Relaxed structures: Sc6AsS5

The amount of Ti in Sc6AsS5 was varied, by putting it in place of one Sc atom (site 2 of 2) in cells of 48 and 12 atoms. In each cell the atoms and the lattice relaxed.

Sc6AsS5 (C2/m), relaxed in vdW-DF2 (VASP):
{"group": "C2/m", "cell": {"a": 6.597, "b": 11.426, "c": 6.602, "beta": 109.47}, "sites": [["As", "2a", 0, 0, 0], ["S", "2d", 0, 0.5, 0.5], ["S", "4g", 0, 0.3332, 0], ["S", "4h", 0, 0.1663, 0.5], ["Sc", "4i", 0.2483, 0.5, 0.2523], ["Sc", "8j", 0.248, 0.3324, 0.7483]]}

Sc6AsS5 (C2/m), relaxed in LDA (CP2K):
{"group": "C2/m", "cell": {"a": 6.292, "b": 10.895, "c": 6.298, "beta": 109.47}, "sites": [["As", "2a", 0, 0, 0], ["S", "2d", 0, 0.5, 0.5], ["S", "4g", 0, 0.3329, 0], ["S", "4h", 0, 0.1652, 0.5], ["Sc", "4i", 0.2469, 0.5, 0.2541], ["Sc", "8j", 0.2459, 0.3315, 0.745]]}

Ti substituting for Sc (site 2 of 2) in Sc6AsS5 (C2/m), 4.17% Ti, relaxed in r2SCAN (our DFT code):
48
Lattice="5.3555 5.5628 -6.0585 5.3583 -5.5635 -6.0569 -7.5058 -5.5604 -6.0534" pbc="T T T"
S 2.138 -3.717 -15.139
Sc 0.002 -7.417 -13.661
Sc 3.233 -5.59 -13.657
Sc -0.022 -3.692 -13.653
Sc 3.22 -1.857 -13.665
S -2.137 -7.419 -12.094
As 1.077 -5.551 -12.109
S 4.275 -3.712 -12.11
S 1.066 -1.857 -12.109
S 7.481 -1.859 -12.11
Sc -1.047 -9.278 -10.556
Sc 2.136 -7.416 -10.56
Sc -1.077 -5.55 -10.56
Sc 8.561 -0.002 -10.579
Sc 2.139 -3.676 -10.533
Sc -1.067 -1.853 -10.538
Sc 5.321 -1.856 -10.548
Sc 2.116 -0.039 -10.523
S 0.006 -7.407 -9.079
S -3.22 -5.56 -9.085
S 3.212 -5.56 -9.08
S 0.006 -3.686 -9.056
S 6.422 -3.718 -9.083
S -3.231 -1.855 -9.097
S 3.215 -1.852 -9.075
S -0.001 -0.012 -9.067
S 6.424 0.004 -9.085
S 3.213 1.848 -9.085
Ti 1.135 -1.818 -7.736
Sc -5.352 -5.575 -7.595
Sc 1.082 -5.546 -7.591
Sc -2.151 -3.683 -7.603
Sc 4.242 -3.681 -7.583
Sc 4.276 -0.03 -7.594
Sc 1.05 1.845 -7.6
Sc 4.285 3.707 -7.608
As -1.086 -5.555 -6.05
As 5.358 -5.56 -6.057
S 2.116 -3.667 -6.084
S -1.032 -1.858 -6.086
As 2.113 -0.04 -6.085
S 5.356 1.854 -6.059
S -4.279 -3.712 -6.049
Sc 0.022 -3.691 -4.524
Sc 3.202 -1.864 -4.514
Sc -0.017 -0.014 -4.519
Sc 3.22 1.842 -4.539
S 1.07 -1.849 -3.027

Ti substituting for Sc (site 2 of 2) in Sc6AsS5 (C2/m), 4.17% Ti, relaxed in PBEsol (our DFT code):
48
Lattice="5.2886 5.4952 -5.9884 5.2889 -5.4934 -5.9865 -7.4116 -5.493 -5.9832" pbc="T T T"
S 2.112 -3.683 -14.963
Sc -0.016 -7.338 -13.506
Sc 3.209 -5.515 -13.503
Sc -0.023 -3.64 -13.505
Sc 3.164 -1.847 -13.512
As 1.065 -5.486 -11.97
S 4.219 -3.661 -11.969
S 1.054 -1.835 -11.97
S 7.384 -1.834 -11.969
As 10.576 0.002 -11.973
S -2.11 -7.329 -11.949
Sc 8.43 0.013 -10.457
Sc -1.034 -9.159 -10.423
Sc 2.134 -7.338 -10.441
Sc -1.075 -5.472 -10.433
Sc 2.111 -3.625 -10.405
Sc -1.035 -1.843 -10.413
Sc 5.267 -1.844 -10.422
Sc 2.078 -0.022 -10.409
S 0.01 -7.305 -8.977
S -3.179 -5.489 -8.978
S 3.169 -5.488 -8.974
S 0.006 -3.655 -8.955
S 6.339 -3.68 -8.977
S -3.192 -1.821 -8.997
S 3.155 -1.814 -8.958
S 0.005 -0.016 -8.959
S 6.342 0.003 -8.979
S 3.173 1.814 -8.978
Ti 1.063 -1.829 -7.631
Sc -5.272 -5.499 -7.508
Sc 1.08 -5.472 -7.505
Sc -2.119 -3.628 -7.526
Sc 4.196 -3.628 -7.506
Sc 4.245 -0.015 -7.507
Sc 1.038 1.835 -7.519
Sc 4.215 3.649 -7.525
As -1.072 -5.488 -5.981
S -4.223 -3.663 -5.982
S 2.084 -3.605 -6.019
S -1.005 -1.837 -6.02
As 2.082 -0.051 -6.021
S 5.288 1.838 -5.986
Sc 0.019 -3.641 -4.456
Sc 3.179 -1.852 -4.45
Sc -0.03 -0.004 -4.461
Sc 3.172 1.823 -4.478
S 1.056 -1.814 -2.991

Ti substituting for Sc (site 2 of 2) in Sc6AsS5 (C2/m), 4.17% Ti, relaxed in HSE06 (our DFT code) (doubtful: the cells may differ in a second way, such as a distortion that only some of them made, so their differences needn't come from the stated change):
48
Lattice="5.3492 5.5395 -6.0507 5.3519 -5.5395 -6.0484 -7.4798 -5.5364 -6.0299" pbc="T T T"
S 2.152 -3.7 -15.107
Sc 0.091 -7.381 -13.668
Sc 3.282 -1.846 -13.669
Sc 3.192 -5.613 -13.643
Sc -0.02 -3.626 -13.639
S -2.118 -7.386 -12.066
As 1.08 -5.501 -12.07
S 4.271 -3.707 -12.086
S 7.48 -1.85 -12.09
S 1.072 -1.849 -12.076
Sc -1.016 -9.188 -10.513
Sc 2.083 -7.381 -10.505
Sc -1.044 -5.579 -10.508
Sc 2.164 -3.605 -10.479
Sc -1.137 -1.845 -10.489
Sc 5.279 -1.842 -10.522
Sc 2.146 -0.105 -10.464
Sc 8.586 -0.055 -10.545
S 0.013 -7.379 -9.053
S -3.202 -5.534 -9.06
S 3.209 -5.535 -9.058
S 6.416 -3.7 -9.07
S -3.216 -1.849 -9.072
S 3.288 -1.848 -9.096
S 6.419 0.011 -9.072
S 3.212 1.846 -9.064
S 0.015 -3.649 -9.018
S 0.013 -0.037 -9.025
Ti 1.326 -1.831 -7.786
Sc -5.346 -5.603 -7.592
Sc 1.06 -5.57 -7.591
Sc -2.184 -3.623 -7.595
Sc 4.187 -3.615 -7.574
Sc 4.232 -0.081 -7.589
Sc 1.031 1.882 -7.596
Sc 4.345 3.696 -7.625
As 5.354 -5.507 -6.057
S 2.104 -3.656 -6.074
S -1.045 -1.847 -6.062
As 2.102 -0.025 -6.073
S 5.351 1.827 -6.061
As -1.087 -5.51 -6.036
S -4.267 -3.714 -6.018
Sc 0.038 -3.631 -4.503
Sc 3.144 -1.851 -4.473
Sc -0.001 -0.059 -4.486
Sc 3.254 1.878 -4.516
S 1.067 -1.843 -3.023

Ti substituting for Sc (site 2 of 2) in Sc6AsS5 (C2/m), 16.7% Ti, relaxed in r2SCAN (our DFT code):
12
Lattice="3.2073 -5.5676 0.0307 3.1741 5.5484 -0.0135 -2.1062 -0.0177 6.0214" pbc="T T T"
Sc 1.085 1.776 1.545
Sc 1.15 -1.82 1.623
Sc 4.211 -0.034 1.605
S 2.122 0.036 2.999
S 2.096 3.673 3.037
S 2.172 -3.725 3.078
Ti 3.077 -1.699 4.325
Sc 0.102 -0.055 4.497
Sc 3.189 1.758 4.505
S 1.145 -1.909 6.022
S 1.077 1.862 6.018
As 1.049 5.448 5.986

Ti substituting for Sc (site 2 of 2) in Sc6AsS5 (C2/m), 16.7% Ti, relaxed in PBEsol (our DFT code):
12
Lattice="3.1602 -5.4748 0.0154 3.1453 5.4662 -0.0092 -2.0913 -0.0105 5.9517" pbc="T T T"
Sc 1.058 1.779 1.546
Sc 1.116 -1.825 1.595
Sc 4.171 -0.004 1.573
S 2.129 -3.674 3.025
S 2.103 0.022 2.98
S 2.075 3.637 2.996
Ti 3.064 -1.754 4.27
Sc 0.072 -0.035 4.445
Sc 3.161 1.798 4.442
S 1.126 -1.856 5.95
S 1.037 1.877 5.923
As 1.03 5.376 5.917

Ti substituting for Sc (site 2 of 2) in Sc6AsS5 (C2/m), 16.7% Ti, relaxed in vdW-DF2 (VASP):
12
Lattice="3.2954 -5.7168 0.0348 3.2523 5.6919 -0.0162 -2.1601 -0.0195 6.1718" pbc="T T T"
S 3.276 1.899 0.009
Sc 4.325 -0.054 1.649
Sc 1.112 1.837 1.572
Sc 1.171 -1.87 1.657
S 2.17 0.043 3.069
S 2.161 3.766 3.108
S 2.227 -3.829 3.152
Ti 3.177 -1.74 4.428
Sc 0.094 -0.063 4.615
Sc 3.27 1.801 4.629
As 1.074 5.597 6.139
S 1.167 -1.958 6.176

Ti substituting for Sc (site 2 of 2) in Sc6AsS5 (C2/m), 16.7% Ti, relaxed in HSE06 (our DFT code):
12
Lattice="3.203 -5.5625 0.0467 3.1615 5.5386 -0.0172 -2.0889 -0.0268 6.0021" pbc="T T T"
S 3.186 1.871 0.021
Sc 1.097 1.745 1.521
Sc 4.165 -0.047 1.64
Sc 1.178 -1.789 1.654
S 2.107 0.056 2.973
S 2.08 3.661 3.037
S 2.186 -3.718 3.091
Ti 3.04 -1.642 4.289
Sc 0.173 -0.068 4.482
Sc 3.159 1.685 4.49
S 1.164 -1.931 6.001
As 1.054 5.41 5.961

Ti substituting for Sc (site 2 of 2) in Sc6AsS5 (C2/m), 16.7% Ti, relaxed in LDA (CP2K):
12
Lattice="3.1278 -5.4134 0.0115 3.1146 5.4058 -0.0078 -2.0727 -0.0079 5.8918" pbc="T T T"
Sc 1.046 1.763 1.533
Sc 1.096 -1.81 1.572
Sc 4.132 0.003 1.554
S 2.105 -3.629 2.991
S 2.084 0.013 2.955
S 2.055 3.601 2.962
Ti 3.046 -1.75 4.232
Sc 0.061 -0.028 4.399
Sc 3.126 1.789 4.394
S 1.111 -1.829 5.89
S 1.023 1.859 5.862
As 1.016 5.323 5.857
